Relaxed structures: CoPd7

In CoPd7, every Pd atom was replaced by Li, Ag or Pt. Each began in the structure of CoPd7, and the atoms and the lattice relaxed within its symmetry.

CoPd7 (I4/mmm), spin-polarized, relaxed in r2SCAN:
{"group": "I4/mmm", "cell": {"a": 3.862, "c": 15.668}, "sites": [["Co", "2a", 0, 0, 0], ["Pd", "2b", 0, 0, 0.5], ["Pd", "4e", 0, 0, 0.2513], ["Pd", "8g", 0, 0.5, 0.121]]}

CoPd7 (I4/mmm), spin-polarized, relaxed in HSE06:
{"group": "I4/mmm", "cell": {"a": 3.877, "c": 15.735}, "sites": [["Co", "2a", 0, 0, 0], ["Pd", "2b", 0, 0, 0.5], ["Pd", "4e", 0, 0, 0.2516], ["Pd", "8g", 0, 0.5, 0.1218]]}

CoLi7 (I4/mmm), spin-polarized, relaxed in PBEsol:
{"group": "I4/mmm", "cell": {"a": 4.15, "c": 15.372}, "sites": [["Co", "2a", 0, 0, 0], ["Li", "2b", 0, 0, 0.5], ["Li", "4e", 0, 0, 0.2447], ["Li", "8g", 0, 0.5, 0.1072]]}

CoAg7 (I4/mmm), spin-polarized, not the ground state, relaxed in PBEsol:
{"group": "I4/mmm", "cell": {"a": 4.037, "c": 15.687}, "sites": [["Ag", "2b", 0, 0, 0.5], ["Ag", "4e", 0, 0, 0.2502], ["Ag", "8g", 0, 0.5, 0.1203], ["Co", "2a", 0, 0, 0]]}

CoPt7 (I4/mmm), spin-polarized, relaxed in r2SCAN:
{"group": "I4/mmm", "cell": {"a": 3.894, "c": 15.73}, "sites": [["Co", "2a", 0, 0, 0], ["Pt", "2b", 0, 0, 0.5], ["Pt", "4e", 0, 0, 0.2536], ["Pt", "8g", 0, 0.5, 0.1206]]}

CoPt7 (I4/mmm), spin-polarized, relaxed in HSE06:
{"group": "I4/mmm", "cell": {"a": 3.884, "c": 15.821}, "sites": [["Co", "2a", 0, 0, 0], ["Pt", "2b", 0, 0, 0.5], ["Pt", "4e", 0, 0, 0.254], ["Pt", "8g", 0, 0.5, 0.1215]]}

CoAg7 (I4/mmm), held on the lattice of CoPd7, spin-polarized, relaxed in r2SCAN:
{"group": "I4/mmm", "cell": {"a": 3.862, "c": 15.667}, "sites": [["Ag", "2b", 0, 0, 0.5], ["Ag", "4e", 0, 0, 0.25], ["Ag", "8g", 0, 0.5, 0.1214], ["Co", "2a", 0, 0, 0]]}

CoAg7 (I4/mmm), held on the lattice of CoPd7, spin-polarized, relaxed in PBEsol:
{"group": "I4/mmm", "cell": {"a": 3.835, "c": 15.395}, "sites": [["Ag", "2b", 0, 0, 0.5], ["Ag", "4e", 0, 0, 0.2503], ["Ag", "8g", 0, 0.5, 0.1208], ["Co", "2a", 0, 0, 0]]}
